Relaxed structures: LaRuIn5

One point defect at a time was put into LaRuIn5: In-on-Ru antisite; In vacancy (12-fold site); La vacancy. The perfect cell has 28 atoms. Its lattice was held, and the atoms relaxed.

LaRuIn5 (P4/mmm), relaxed in PBEsol:
{"group": "P4/mmm", "cell": {"a": 4.656, "c": 7.594}, "sites": [["In", "1c", 0.5, 0.5, 0], ["In", "4i", 0, 0.5, 0.3078], ["La", "1a", 0, 0, 0], ["Ru", "1b", 0, 0, 0.5]]}

LaRuIn5 (P4/mmm), relaxed in r2SCAN+SOC:
{"group": "P4/mmm", "cell": {"a": 4.698, "c": 7.679}, "sites": [["In", "1c", 0.5, 0.5, 0], ["In", "4i", 0, 0.5, 0.3097], ["La", "1a", 0, 0, 0], ["Ru", "1b", 0, 0, 0.5]]}

A neutral In-on-Ru antisite in LaRuIn5 (P4/mmm), 28-atom cell, relaxed in r2SCAN:
{"group": "I4/mmm", "cell": {"a": 9.398, "c": 15.365}, "sites": [["In", "2a", 0, 0, 0], ["In", "8f", 0.25, 0.25, 0.25], ["In", "16n", 0, 0.2466, 0.4044], ["In", "16n", 0, 0.2651, 0.0996], ["La", "4d", 0, 0.5, 0.25], ["La", "4e", 0, 0, 0.2456], ["Ru", "2b", 0, 0, 0.5], ["Ru", "4c", 0, 0.5, 0]]}

A neutral In-on-Ru antisite in LaRuIn5 (P4/mmm), 28-atom cell, relaxed in PBEsol:
{"group": "I4/mmm", "cell": {"a": 9.313, "c": 15.189}, "sites": [["In", "2a", 0, 0, 0], ["In", "8f", 0.25, 0.25, 0.25], ["In", "16n", 0, 0.2469, 0.4034], ["In", "16n", 0, 0.2643, 0.1005], ["La", "4d", 0, 0.5, 0.25], ["La", "4e", 0, 0, 0.2462], ["Ru", "2b", 0, 0, 0.5], ["Ru", "4c", 0, 0.5, 0]]}

A neutral In-on-Ru antisite in LaRuIn5 (P4/mmm), 28-atom cell, relaxed in r2SCAN+SOC:
{"group": "I4/mmm", "cell": {"a": 9.397, "c": 15.357}, "sites": [["In", "2a", 0, 0, 0], ["In", "8f", 0.25, 0.25, 0.25], ["In", "16n", 0, 0.2466, 0.4043], ["In", "16n", 0, 0.2651, 0.0996], ["La", "4d", 0, 0.5, 0.25], ["La", "4e", 0, 0, 0.2456], ["Ru", "2b", 0, 0, 0.5], ["Ru", "4c", 0, 0.5, 0]]}

A neutral In vacancy (12-fold site) in LaRuIn5 (P4/mmm), 28-atom cell, relaxed in r2SCAN:
{"group": "I4/mmm", "cell": {"a": 9.398, "c": 15.365}, "sites": [["In", "2a", 0, 0, 0], ["In", "4c", 0, 0.5, 0], ["In", "16n", 0, 0.2478, 0.3449], ["In", "16n", 0, 0.2502, 0.1542], ["La", "8h", 0.2494, 0.2494, 0], ["Ru", "8f", 0.25, 0.25, 0.25]]}

A neutral In vacancy (12-fold site) in LaRuIn5 (P4/mmm), 28-atom cell, relaxed in PBEsol:
{"group": "I4/mmm", "cell": {"a": 9.313, "c": 15.189}, "sites": [["In", "2a", 0, 0, 0], ["In", "4c", 0, 0.5, 0], ["In", "16n", 0, 0.2477, 0.346], ["In", "16n", 0, 0.2503, 0.1532], ["La", "8h", 0.2494, 0.2494, 0], ["Ru", "8f", 0.25, 0.25, 0.25]]}

A neutral In vacancy (12-fold site) in LaRuIn5 (P4/mmm), 28-atom cell, relaxed in r2SCAN+SOC:
{"group": "I4/mmm", "cell": {"a": 9.397, "c": 15.357}, "sites": [["In", "2a", 0, 0, 0], ["In", "4c", 0, 0.5, 0], ["In", "16n", 0, 0.2476, 0.3449], ["In", "16n", 0, 0.2503, 0.1542], ["La", "8h", 0.2494, 0.2494, 0], ["Ru", "8f", 0.25, 0.25, 0.25]]}

A neutral La vacancy in LaRuIn5 (P4/mmm), 28-atom cell, relaxed in r2SCAN:
{"group": "I4/mmm", "cell": {"a": 9.398, "c": 15.365}, "sites": [["In", "8h", 0.239, 0.239, 0], ["In", "16n", 0, 0.24, 0.1511], ["In", "16n", 0, 0.2537, 0.3444], ["La", "2b", 0, 0, 0.5], ["La", "4c", 0, 0.5, 0], ["Ru", "4d", 0, 0.5, 0.25], ["Ru", "4e", 0, 0, 0.256]]}

A neutral La vacancy in LaRuIn5 (P4/mmm), 28-atom cell, relaxed in PBEsol:
{"group": "I4/mmm", "cell": {"a": 9.313, "c": 15.189}, "sites": [["In", "8h", 0.2407, 0.2407, 0], ["In", "16n", 0, 0.2406, 0.1506], ["In", "16n", 0, 0.2532, 0.3458], ["La", "2b", 0, 0, 0.5], ["La", "4c", 0, 0.5, 0], ["Ru", "4d", 0, 0.5, 0.25], ["Ru", "4e", 0, 0, 0.2556]]}

A neutral La vacancy in LaRuIn5 (P4/mmm), 28-atom cell, relaxed in r2SCAN+SOC:
{"group": "I4/mmm", "cell": {"a": 9.397, "c": 15.357}, "sites": [["In", "8h", 0.2387, 0.2387, 0], ["In", "16n", 0, 0.2399, 0.1511], ["In", "16n", 0, 0.2538, 0.3444], ["La", "2b", 0, 0, 0.5], ["La", "4c", 0, 0.5, 0], ["Ru", "4d", 0, 0.5, 0.25], ["Ru", "4e", 0, 0, 0.2562]]}
